Relaxed structures: Sb

Shear strain was applied to pure Sb between [1-100] and [0001]. The strain is the decrease of the right angle between them, in hundredths of a radian. Only the atoms relaxed in the strained cells.

Sb (R-3m), +1.12% shear strain between [1-100] and [0001], relaxed in r2SCAN (our DFT code):
{"group": "C2/m", "cell": {"a": 7.518, "b": 4.34, "c": 4.589, "beta": 122.45}, "sites": [["Sb", "4i", 0.2299, 0, 0.6939]]}

Sb (R-3m), +1.12% shear strain between [1-100] and [0001], relaxed in PBEsol (our DFT code):
{"group": "C2/m", "cell": {"a": 7.487, "b": 4.322, "c": 4.433, "beta": 123.62}, "sites": [["Sb", "4i", 0.234, 0, 0.7065]]}

Sb (R-3m), +1.12% shear strain between [1-100] and [0001], relaxed in optB88-vdW (VASP):
{"group": "C2/m", "cell": {"a": 7.597, "b": 4.386, "c": 4.583, "beta": 122.9}, "sites": [["Sb", "4i", 0.2316, 0, 0.6991]]}

Sb (R-3m), +1.12% shear strain between [1-100] and [0001], relaxed in HSE06 (our DFT code):
{"group": "C2/m", "cell": {"a": 7.472, "b": 4.314, "c": 4.575, "beta": 122.34}, "sites": [["Sb", "4i", 0.2299, 0, 0.6932]]}

Sb (R-3m), +1.12% shear strain between [1-100] and [0001], relaxed in LDA (CP2K):
{"group": "C2/m", "cell": {"a": 7.448, "b": 4.3, "c": 4.44, "beta": 123.35}, "sites": [["Sb", "4i", 0.2329, 0, 0.7031]]}

Sb (R-3m), +2.25% shear strain between [1-100] and [0001], relaxed in r2SCAN (our DFT code):
{"group": "C2/m", "cell": {"a": 7.518, "b": 4.34, "c": 4.565, "beta": 122.0}, "sites": [["Sb", "4i", 0.2286, 0, 0.6939]]}

Sb (R-3m), +2.25% shear strain between [1-100] and [0001], relaxed in PBEsol (our DFT code):
{"group": "C2/m", "cell": {"a": 7.487, "b": 4.322, "c": 4.409, "beta": 123.17}, "sites": [["Sb", "4i", 0.2325, 0, 0.7066]]}

Sb (R-3m), +2.25% shear strain between [1-100] and [0001], relaxed in optB88-vdW (VASP):
{"group": "C2/m", "cell": {"a": 7.598, "b": 4.386, "c": 4.559, "beta": 122.44}, "sites": [["Sb", "4i", 0.2303, 0, 0.6991]]}

Sb (R-3m), +2.25% shear strain between [1-100] and [0001], relaxed in HSE06 (our DFT code):
{"group": "C2/m", "cell": {"a": 7.472, "b": 4.314, "c": 4.551, "beta": 121.88}, "sites": [["Sb", "4i", 0.2287, 0, 0.6932]]}

Sb (R-3m), +2.25% shear strain between [1-100] and [0001], relaxed in LDA (CP2K):
{"group": "C2/m", "cell": {"a": 7.448, "b": 4.3, "c": 4.417, "beta": 122.9}, "sites": [["Sb", "4i", 0.2315, 0, 0.7031]]}

Sb (R-3m), +3.38% shear strain between [1-100] and [0001], relaxed in r2SCAN (our DFT code):
{"group": "C2/m", "cell": {"a": 7.519, "b": 4.34, "c": 4.541, "beta": 121.54}, "sites": [["Sb", "4i", 0.2271, 0, 0.6939]]}

Sb (R-3m), +3.38% shear strain between [1-100] and [0001], relaxed in PBEsol (our DFT code):
{"group": "C2/m", "cell": {"a": 7.488, "b": 4.322, "c": 4.386, "beta": 122.73}, "sites": [["Sb", "4i", 0.2311, 0, 0.7064]]}

Sb (R-3m), +3.38% shear strain between [1-100] and [0001], relaxed in optB88-vdW (VASP):
{"group": "C2/m", "cell": {"a": 7.598, "b": 4.386, "c": 4.536, "beta": 121.99}, "sites": [["Sb", "4i", 0.2288, 0, 0.6991]]}

Sb (R-3m), +3.38% shear strain between [1-100] and [0001], relaxed in HSE06 (our DFT code):
{"group": "C2/m", "cell": {"a": 7.473, "b": 4.314, "c": 4.527, "beta": 121.42}, "sites": [["Sb", "4i", 0.2276, 0, 0.6932]]}

Sb (R-3m), +3.38% shear strain between [1-100] and [0001], relaxed in LDA (CP2K):
{"group": "C2/m", "cell": {"a": 7.449, "b": 4.3, "c": 4.394, "beta": 122.45}, "sites": [["Sb", "4i", 0.2301, 0, 0.7032]]}
